Relaxed structures: Cd2Zn3SeTe4

One point defect at a time was put into Cd2Zn3SeTe4: Zn-on-Cd antisite (next to 3 Se and 1 Te); Te vacancy (site 4 of 4); Zn-on-Te antisite (site 4 of 4). The perfect cell has 30 atoms. Its lattice was held, and the atoms relaxed.

Cd2Zn3SeTe4 (Cm), relaxed in PBEsol (VASP):
{"group": "Cm", "cell": {"a": 7.534, "b": 4.35, "c": 18.006, "beta": 98.02}, "sites": [["Cd", "2a", 0.1002, 0, 0.3004], ["Cd", "2a", 0.4985, 0, 0.4958], ["Se", "2a", 0.4496, 0, 0.3486], ["Te", "2a", 0.0477, 0, 0.1427], ["Te", "2a", 0.1492, 0.5, 0.948], ["Te", "2a", 0.2511, 0, 0.7532], ["Te", "2a", 0.3529, 0.5, 0.5591], ["Zn", "2a", 0.1986, 0.5, 0.0953], ["Zn", "2a", 0.3001, 0, 0.9006], ["Zn", "2a", 0.4021, 0.5, 0.7062]]}

A neutral Zn-on-Cd antisite (next to 3 Se and 1 Te) in Cd2Zn3SeTe4 (Cm), 30-atom cell, relaxed in PBEsol (VASP):
30
Lattice="6.5245 -3.7669 0 0 7.5338 0 -2.1748 1.2556 17.83" pbc="T T T"
Te 0.009 2.517 0.896
Te 4.344 2.515 0.896
Te 2.174 6.268 0.896
Zn 4.355 -2.509 1.756
Zn 2.175 1.25 1.756
Zn -0.004 5.025 1.767
Te 4.352 -2.51 4.396
Te 2.175 1.253 4.396
Te -0.003 5.024 4.411
Zn 0 0.005 5.262
Zn 4.345 -0.002 5.262
Zn 2.179 3.765 5.252
Te 0 0.027 7.894
Te 4.327 -0.013 7.894
Te 2.198 3.754 7.887
Cd 0.002 2.547 9.039
Cd 4.379 2.495 9.04
Cd 2.144 6.259 9.039
Se 4.463 2.446 11.678
Se 0 2.644 11.677
Se 2.06 6.212 11.677
Cd 4.349 -2.511 12.46
Cd 2.174 1.256 12.46
Zn 0 5.023 12.454
Te 0.002 5.022 15.134
Te 4.35 -2.51 15.272
Te 2.174 1.255 15.272
Zn 4.374 0.016 16.085
Zn 2.154 3.779 16.084
Zn -0.002 7.505 16.085

A neutral Te vacancy (site 4 of 4) in Cd2Zn3SeTe4 (Cm), 30-atom cell, relaxed in PBEsol (VASP):
29
Lattice="6.5245 -3.7669 0 0 7.5338 0 -2.1748 1.2556 17.83" pbc="T T T"
Te -0.019 2.615 0.85
Te 2.075 6.243 0.85
Zn 5.866 1.636 1.042
Zn 4.315 -1.903 1.958
Zn 1.63 0.981 1.958
Te -0.2 5.138 4.056
Te 2.076 1.321 4.458
Te 4.244 5.076 4.458
Zn 1.917 3.916 5.111
Zn 4.338 0.105 5.242
Zn -0.097 7.491 5.242
Te 2.151 3.78 7.77
Te 4.332 0.012 7.863
Te -0.02 7.543 7.863
Cd 0.011 2.542 9
Cd 4.328 2.524 9.007
Cd 2.154 6.253 9
Se 2.252 -1.3 11.632
Se 4.492 2.429 11.64
Se 0.077 2.467 11.632
Cd 2.276 1.232 12.489
Cd 4.42 4.946 12.489
Cd 0.152 4.935 12.651
Te 2.401 1.193 15.3
Te 4.517 4.858 15.3
Te 0.347 4.822 15.505
Zn 4.554 -0.153 16.043
Zn 0.234 -0.1 16.043
Zn 2.593 3.525 16.699

A neutral Zn-on-Te antisite (site 4 of 4) in Cd2Zn3SeTe4 (Cm), 30-atom cell, relaxed in PBEsol (VASP):
30
Lattice="6.5245 -3.7669 0 0 7.5338 0 -2.1748 1.2556 17.83" pbc="T T T"
Te 0.007 2.509 0.992
Zn 4.356 2.508 1.026
Te 2.18 6.273 0.992
Zn 2.273 1.302 1.673
Zn 4.359 4.914 1.673
Zn -0.085 5.072 1.682
Te 2.193 1.265 4.347
Te 4.351 5.002 4.347
Te -0.016 5.031 4.353
Zn 0.003 0.002 5.207
Zn 4.35 -0.004 5.207
Zn 2.176 3.766 5.21
Te 0.007 0.007 7.848
Te 4.347 -0.01 7.848
Te 2.168 3.771 7.852
Cd 2.173 -1.255 8.998
Cd -0.002 2.512 8.998
Cd 4.351 2.51 8.973
Se 2.171 -1.246 11.642
Se -0.01 2.51 11.642
Se 4.348 2.512 11.624
Cd 2.173 1.268 12.492
Cd -0.003 5.025 12.487
Cd 4.339 5.018 12.492
Te 4.36 -2.505 15.345
Te 2.174 1.243 15.345
Te -0.016 5.032 15.34
Zn 2.17 3.77 15.977
Zn -0.001 0 16.233
Zn 4.349 0 16.233
